Relaxed structures: PrP

In PrP, every Pr atom was replaced by Sc, Y or La. Each began in the structure of PrP, and the atoms and the lattice relaxed within its symmetry.

PrP (Fm-3m), spin-polarized, relaxed in PBE (VASP):
{"group": "Fm-3m", "cell": {"a": 5.858}, "sites": [["P", "4a", 0, 0, 0], ["Pr", "4b", 0, 0, 0.5]]}

ScP (Fm-3m), held on the lattice of PrP, relaxed in PBE (VASP):
{"group": "Fm-3m", "cell": {"a": 5.858}, "sites": [["P", "4a", 0, 0, 0], ["Sc", "4b", 0, 0, 0.5]]}
